Relaxed structures: Cd2HgS2Te

In Cd2HgS2Te, one Te atom in 5 was replaced by P, Sb or Bi. All runs used one cell of 30 atoms, in which the atoms and the lattice relaxed.

Cd2HgS2Te (I-4m2), relaxed in r2SCAN+D3(BJ) (our DFT code):
{"group": "I-4m2", "cell": {"a": 4.335, "c": 17.982}, "sites": [["Cd", "4e", 0, 0, 0.3471], ["Hg", "2a", 0, 0, 0], ["S", "4f", 0, 0.5, 0.0772], ["Te", "2d", 0, 0.5, 0.75]]}

Cd2HgS2Te (I-4m2), relaxed in MS1 (VASP):
{"group": "I-4m2", "cell": {"a": 4.356, "c": 18.223}, "sites": [["Cd", "4e", 0, 0, 0.3457], ["Hg", "2a", 0, 0, 0], ["S", "4f", 0, 0.5, 0.0773], ["Te", "2d", 0, 0.5, 0.75]]}

P substituting for Te in Cd2HgS2Te (I-4m2), 1 in 5, spin-polarized, relaxed in r2SCAN (our DFT code):
{"group": "I-4", "cell": {"a": 9.56, "c": 18.361}, "sites": [["Cd", "4e", 0, 0, 0.3472], ["Cd", "8g", 0.0899, 0.6779, 0.1613], ["Cd", "8g", 0.0978, 0.7015, 0.8483], ["Hg", "2a", 0, 0, 0], ["Hg", "8g", 0.1053, 0.7034, 0.5003], ["P", "2c", 0, 0.5, 0.25], ["S", "4f", 0, 0.5, 0.5763], ["S", "8g", 0.0956, 0.2014, 0.0793], ["S", "8g", 0.0984, 0.2038, 0.421], ["Te", "8g", 0.1055, 0.1999, 0.7504]]}

P substituting for Te in Cd2HgS2Te (I-4m2), 1 in 5, spin-polarized, relaxed in PBEsol (our DFT code):
{"group": "I-4", "cell": {"a": 9.453, "c": 18.24}, "sites": [["Cd", "4e", 0, 0, 0.3472], ["Cd", "8g", 0.09, 0.6783, 0.1614], ["Cd", "8g", 0.0983, 0.7013, 0.8482], ["Hg", "2a", 0, 0, 0], ["Hg", "8g", 0.1047, 0.7032, 0.5], ["P", "2c", 0, 0.5, 0.25], ["S", "4f", 0, 0.5, 0.5764], ["S", "8g", 0.0955, 0.2014, 0.0793], ["S", "8g", 0.0988, 0.2039, 0.4209], ["Te", "8g", 0.105, 0.1998, 0.7506]]}

P substituting for Te in Cd2HgS2Te (I-4m2), 1 in 5, spin-polarized, relaxed in r2SCAN+D3(BJ) (our DFT code):
{"group": "I-4", "cell": {"a": 9.505, "c": 18.268}, "sites": [["Cd", "4e", 0, 0, 0.3471], ["Cd", "8g", 0.09, 0.6777, 0.1612], ["Cd", "8g", 0.0977, 0.7016, 0.8484], ["Hg", "2a", 0, 0, 0], ["Hg", "8g", 0.1056, 0.7035, 0.5003], ["P", "2c", 0, 0.5, 0.25], ["S", "4f", 0, 0.5, 0.5762], ["S", "8g", 0.0952, 0.2014, 0.0793], ["S", "8g", 0.0983, 0.2039, 0.421], ["Te", "8g", 0.1058, 0.2, 0.7505]]}

P substituting for Te in Cd2HgS2Te (I-4m2), 1 in 5, spin-polarized, relaxed in MS1 (VASP):
{"group": "I-4", "cell": {"a": 9.581, "c": 18.414}, "sites": [["Cd", "4e", 0, 0, 0.3462], ["Cd", "8g", 0.0905, 0.6797, 0.162], ["Cd", "8g", 0.0983, 0.701, 0.8473], ["Hg", "2a", 0, 0, 0], ["Hg", "8g", 0.1049, 0.7034, 0.5001], ["P", "2c", 0, 0.5, 0.25], ["S", "4f", 0, 0.5, 0.5763], ["S", "8g", 0.0963, 0.2011, 0.0791], ["S", "8g", 0.0987, 0.2034, 0.4211], ["Te", "8g", 0.1046, 0.1999, 0.7505]]}

Sb substituting for Te in Cd2HgS2Te (I-4m2), 1 in 5, spin-polarized, relaxed in r2SCAN (our DFT code):
{"group": "I-4", "cell": {"a": 9.641, "c": 18.473}, "sites": [["Cd", "4e", 0, 0, 0.3462], ["Cd", "8g", 0.0965, 0.6933, 0.1523], ["Cd", "8g", 0.0983, 0.7006, 0.847], ["Hg", "2a", 0, 0, 0], ["Hg", "8g", 0.099, 0.7006, 0.499], ["S", "4f", 0, 0.5, 0.5771], ["S", "8g", 0.1008, 0.1991, 0.0769], ["S", "8g", 0.101, 0.1984, 0.4227], ["Sb", "2c", 0, 0.5, 0.25], ["Te", "8g", 0.1039, 0.1998, 0.7504]]}

Sb substituting for Te in Cd2HgS2Te (I-4m2), 1 in 5, spin-polarized, relaxed in PBEsol (our DFT code) (doubtful):
{"group": "I-4", "cell": {"a": 9.484, "c": 18.553}, "sites": [["Cd", "4e", 0, 0, 0.3464], ["Cd", "8g", 0.0964, 0.6932, 0.1521], ["Cd", "8g", 0.0982, 0.7005, 0.8473], ["Hg", "2a", 0, 0, 0], ["Hg", "8g", 0.0993, 0.7007, 0.499], ["S", "4f", 0, 0.5, 0.5771], ["S", "8g", 0.1006, 0.199, 0.0772], ["S", "8g", 0.101, 0.1985, 0.4225], ["Sb", "2c", 0, 0.5, 0.25], ["Te", "8g", 0.1042, 0.1999, 0.7504]]}

Sb substituting for Te in Cd2HgS2Te (I-4m2), 1 in 5, spin-polarized, relaxed in r2SCAN+D3(BJ) (our DFT code):
{"group": "I-4", "cell": {"a": 9.585, "c": 18.375}, "sites": [["Cd", "4e", 0, 0, 0.3462], ["Cd", "8g", 0.0965, 0.6933, 0.1522], ["Cd", "8g", 0.0983, 0.7004, 0.8471], ["Hg", "2a", 0, 0, 0], ["Hg", "8g", 0.0988, 0.7005, 0.4988], ["S", "4f", 0, 0.5, 0.577], ["S", "8g", 0.1008, 0.1991, 0.0769], ["S", "8g", 0.1013, 0.1982, 0.4227], ["Sb", "2c", 0, 0.5, 0.25], ["Te", "8g", 0.104, 0.1998, 0.7504]]}

Sb substituting for Te in Cd2HgS2Te (I-4m2), 1 in 5, spin-polarized, relaxed in MS1 (VASP):
{"group": "I-4", "cell": {"a": 9.643, "c": 18.564}, "sites": [["Cd", "4e", 0, 0, 0.3447], ["Cd", "8g", 0.0955, 0.6933, 0.154], ["Cd", "8g", 0.0985, 0.7006, 0.8464], ["Hg", "2a", 0, 0, 0], ["Hg", "8g", 0.0987, 0.7015, 0.4991], ["S", "4f", 0, 0.5, 0.577], ["S", "8g", 0.1008, 0.1993, 0.0768], ["S", "8g", 0.101, 0.1986, 0.4223], ["Sb", "2c", 0, 0.5, 0.25], ["Te", "8g", 0.1037, 0.2003, 0.7505]]}

Sb substituting for Te in Cd2HgS2Te (I-4m2), 1 in 5, spin-polarized, relaxed in HSE06 (our DFT code):
{"group": "I-4", "cell": {"a": 9.629, "c": 18.55}, "sites": [["Cd", "4e", 0, 0, 0.346], ["Cd", "8g", 0.0965, 0.6938, 0.1518], ["Cd", "8g", 0.0981, 0.7007, 0.8466], ["Hg", "2a", 0, 0, 0], ["Hg", "8g", 0.0994, 0.7007, 0.4996], ["S", "4f", 0, 0.5, 0.5772], ["S", "8g", 0.1004, 0.1985, 0.423], ["S", "8g", 0.1012, 0.1991, 0.0766], ["Sb", "2c", 0, 0.5, 0.25], ["Te", "8g", 0.1047, 0.1994, 0.7504]]}

Bi substituting for Te in Cd2HgS2Te (I-4m2), 1 in 5, spin-polarized, relaxed in r2SCAN (our DFT code):
{"group": "I-4", "cell": {"a": 9.631, "c": 18.647}, "sites": [["Bi", "2c", 0, 0.5, 0.25], ["Cd", "4e", 0, 0, 0.3452], ["Cd", "8g", 0.0967, 0.7012, 0.8463], ["Cd", "8g", 0.0978, 0.6978, 0.1479], ["Hg", "2a", 0, 0, 0], ["Hg", "8g", 0.0972, 0.7003, 0.4996], ["S", "4f", 0, 0.5, 0.5779], ["S", "8g", 0.1006, 0.1966, 0.4228], ["S", "8g", 0.1031, 0.1985, 0.0761], ["Te", "8g", 0.1071, 0.1992, 0.7505]]}

Bi substituting for Te in Cd2HgS2Te (I-4m2), 1 in 5, spin-polarized, relaxed in PBEsol (our DFT code):
{"group": "I-4", "cell": {"a": 9.515, "c": 18.559}, "sites": [["Bi", "2c", 0, 0.5, 0.25], ["Cd", "4e", 0, 0, 0.3453], ["Cd", "8g", 0.0967, 0.7012, 0.8463], ["Cd", "8g", 0.0978, 0.6977, 0.1482], ["Hg", "2a", 0, 0, 0], ["Hg", "8g", 0.0975, 0.7002, 0.4995], ["S", "4f", 0, 0.5, 0.5778], ["S", "8g", 0.1007, 0.1966, 0.4228], ["S", "8g", 0.103, 0.1985, 0.0763], ["Te", "8g", 0.1069, 0.1993, 0.7504]]}

Bi substituting for Te in Cd2HgS2Te (I-4m2), 1 in 5, spin-polarized, relaxed in r2SCAN+D3(BJ) (our DFT code):
{"group": "I-4", "cell": {"a": 9.578, "c": 18.539}, "sites": [["Bi", "2c", 0, 0.5, 0.25], ["Cd", "4e", 0, 0, 0.345], ["Cd", "8g", 0.0966, 0.7011, 0.8463], ["Cd", "8g", 0.0975, 0.6977, 0.1479], ["Hg", "2a", 0, 0, 0], ["Hg", "8g", 0.0969, 0.7004, 0.4994], ["S", "4f", 0, 0.5, 0.5778], ["S", "8g", 0.1008, 0.1965, 0.4227], ["S", "8g", 0.1034, 0.1985, 0.076], ["Te", "8g", 0.1072, 0.1993, 0.7506]]}

Bi substituting for Te in Cd2HgS2Te (I-4m2), 1 in 5, spin-polarized, relaxed in MS1 (VASP):
{"group": "I-4", "cell": {"a": 9.641, "c": 18.709}, "sites": [["Bi", "2c", 0, 0.5, 0.25], ["Cd", "4e", 0, 0, 0.3446], ["Cd", "8g", 0.0965, 0.7022, 0.8456], ["Cd", "8g", 0.0984, 0.6975, 0.1505], ["Hg", "2a", 0, 0, 0], ["Hg", "8g", 0.097, 0.7, 0.4991], ["S", "4f", 0, 0.5, 0.5779], ["S", "8g", 0.1012, 0.1969, 0.4229], ["S", "8g", 0.1019, 0.1988, 0.0764], ["Te", "8g", 0.1058, 0.1998, 0.75]]}

Bi substituting for Te in Cd2HgS2Te (I-4m2), 1 in 5, spin-polarized, relaxed in HSE06 (our DFT code):
{"group": "I-4", "cell": {"a": 9.658, "c": 18.528}, "sites": [["Bi", "2c", 0, 0.5, 0.25], ["Cd", "4e", 0, 0, 0.3458], ["Cd", "8g", 0.0981, 0.698, 0.15], ["Cd", "8g", 0.0985, 0.7002, 0.8463], ["Hg", "2a", 0, 0, 0], ["Hg", "8g", 0.098, 0.7003, 0.4992], ["S", "4f", 0, 0.5, 0.5771], ["S", "8g", 0.101, 0.1974, 0.4233], ["S", "8g", 0.1024, 0.1985, 0.0761], ["Te", "8g", 0.1035, 0.1995, 0.7504]]}
